Relaxed structures: HfZrN2

The amount of C in HfZrN2 was varied, by putting it in place of one N atom (next to 3 Hf and 3 Zr) in cells of 32, 16 and 8 atoms. In each cell the atoms and the lattice relaxed.

HfZrN2 (C2/m), relaxed in r2SCAN:
{"group": "C2/m", "cell": {"a": 10.671, "b": 3.219, "c": 5.596, "beta": 100.13}, "sites": [["Hf", "4i", 0.1239, 0, 0.372], ["N", "2a", 0, 0, 0], ["N", "2d", 0, 0.5, 0.5], ["N", "4i", 0.2487, 0.5, 0.2633], ["Zr", "4i", 0.1279, 0.5, 0.8785]]}

C substituting for N (next to 3 Hf and 3 Zr) in HfZrN2 (C2/m), 6.25% C, relaxed in r2SCAN:
32
Lattice="-5.3473 -4.8357 0.0091 -4.3628 1.6087 -5.5109 6.329 -1.6121 -5.5335" pbc="T T T"
Zr 0.486 -1.619 -10.366
N -0.985 -3.226 -9.585
Hf -2.424 -4.844 -8.988
Hf -2.429 -1.617 -8.986
N -3.866 -3.233 -8.275
N 1.467 -1.606 -8.277
Hf 0.021 -3.222 -7.576
Hf 0.02 0.01 -7.581
N -1.415 -4.834 -6.976
N -1.408 -1.609 -6.971
N -6.775 -3.246 -6.941
Zr -2.883 -3.219 -6.177
Zr 2.469 -1.604 -6.2
Zr -2.882 -0.016 -6.185
N 0.988 -3.223 -5.532
N -4.364 -1.605 -5.512
N 0.975 -0.004 -5.533
N -4.353 1.602 -5.518
Zr -0.509 -4.833 -4.841
Zr -5.836 -3.212 -4.836
Zr -0.509 -1.625 -4.83
C -1.956 -3.223 -4.096
N 3.376 -1.626 -4.078
N -1.958 0.012 -4.068
Hf -3.388 -4.815 -3.468
Hf -3.388 -1.628 -3.449
N -4.868 -3.228 -2.74
N 0.497 -1.613 -2.749
Hf -0.984 -3.233 -2.083
Hf -0.96 -0.011 -2.052
N -2.398 -1.604 -1.428
Zr -3.853 -3.225 -0.666

C substituting for N (next to 3 Hf and 3 Zr) in HfZrN2 (C2/m), 6.25% C, relaxed in PBE:
32
Lattice="-5.3663 -4.8535 0.0064 -4.381 1.6146 -5.5262 6.3492 -1.6185 -5.5441" pbc="T T T"
Zr 0.491 -1.623 -10.386
N -0.988 -3.238 -9.624
Hf -2.437 -4.862 -9.008
Hf -2.441 -1.623 -9.005
N -3.886 -3.244 -8.298
N 1.469 -1.613 -8.297
Hf 0.018 -3.234 -7.597
Hf 0.016 0.008 -7.6
N -1.427 -4.853 -6.981
N -1.421 -1.616 -6.977
N -6.804 -3.254 -6.95
Zr -2.9 -3.23 -6.198
Zr 2.466 -1.611 -6.219
Zr -2.9 -0.014 -6.205
N 0.989 -3.235 -5.543
N -4.383 -1.613 -5.527
N 0.979 -0.002 -5.544
N -4.372 1.608 -5.532
Zr -0.506 -4.85 -4.852
Zr -5.854 -3.228 -4.846
Zr -0.507 -1.63 -4.841
C -1.962 -3.236 -4.115
N 3.391 -1.63 -4.1
N -1.965 0.01 -4.09
Hf -3.403 -4.836 -3.475
Hf -3.403 -1.632 -3.458
N -4.885 -3.239 -2.751
N 0.496 -1.62 -2.757
Hf -0.986 -3.244 -2.087
Hf -0.964 -0.01 -2.06
N -2.412 -1.613 -1.419
Zr -3.878 -3.239 -0.674

C substituting for N (next to 3 Hf and 3 Zr) in HfZrN2 (C2/m), 12.5% C, relaxed in r2SCAN:
16
Lattice="5.363 1.6132 -0.0032 -0.0008 6.4552 0.0007 -0.9782 -3.2269 5.5232" pbc="T T T"
Zr 3.872 3.238 0.683
Zr 3.883 6.441 0.687
N 2.407 1.614 1.44
C 2.415 4.842 1.418
Hf 0.987 -0.014 2.059
Hf 0.975 3.245 2.053
N 4.87 0.007 2.774
N 4.862 3.219 2.765
Hf 3.399 4.842 3.434
Hf 3.407 1.61 3.46
N 1.978 0.005 4.09
N 1.975 3.223 4.091
Zr 0.507 -1.609 4.846
Zr 0.505 1.613 4.858
N -0.968 -3.217 5.52
N 4.384 1.606 5.507

C substituting for N (next to 3 Hf and 3 Zr) in HfZrN2 (C2/m), 12.5% C, relaxed in PBE:
16
Lattice="5.3807 1.6193 -0.002 -0.0001 6.4774 0.0006 -0.9805 -3.2382 5.5369" pbc="T T T"
Zr 3.89 3.248 0.686
Zr 3.899 6.465 0.69
N 2.419 1.62 1.434
C 2.427 4.858 1.415
Hf 0.989 -0.012 2.066
Hf 0.979 3.254 2.061
N 4.887 0.006 2.779
N 4.879 3.232 2.771
Hf 3.413 4.859 3.447
Hf 3.42 1.616 3.468
N 1.981 0.004 4.109
N 1.979 3.234 4.11
Zr 0.505 -1.615 4.855
Zr 0.504 1.619 4.866
N -0.969 -3.231 5.535
N 4.4 1.613 5.525

C substituting for N (next to 3 Hf and 3 Zr) in HfZrN2 (C2/m), 25% C, relaxed in r2SCAN:
8
Lattice="0.0001 -3.2378 -0.0001 -5.3835 1.619 0.0021 0.9809 -0.0002 -5.541" pbc="T T T"
Zr -0.507 -1.619 -4.845
C -1.977 0 -4.12
Hf -3.408 -1.619 -3.472
N 0.474 -1.619 -2.753
Hf -0.996 0 -2.094
N -2.419 -1.619 -1.422
Zr -3.895 0 -0.668
N -5.371 -1.619 -0.011

C substituting for N (next to 3 Hf and 3 Zr) in HfZrN2 (C2/m), 25% C, relaxed in PBE:
8
Lattice="0.0002 -3.2477 -0.0001 -5.3986 1.6241 0.0018 0.9833 -0.0002 -5.5555" pbc="T T T"
Zr -0.508 -1.624 -4.858
C -1.98 0 -4.137
Hf -3.42 -1.624 -3.481
N 0.475 -1.624 -2.763
Hf -0.997 0 -2.097
N -2.429 -1.624 -1.42
Zr -3.908 0 -0.672
N -5.386 -1.623 -0.009
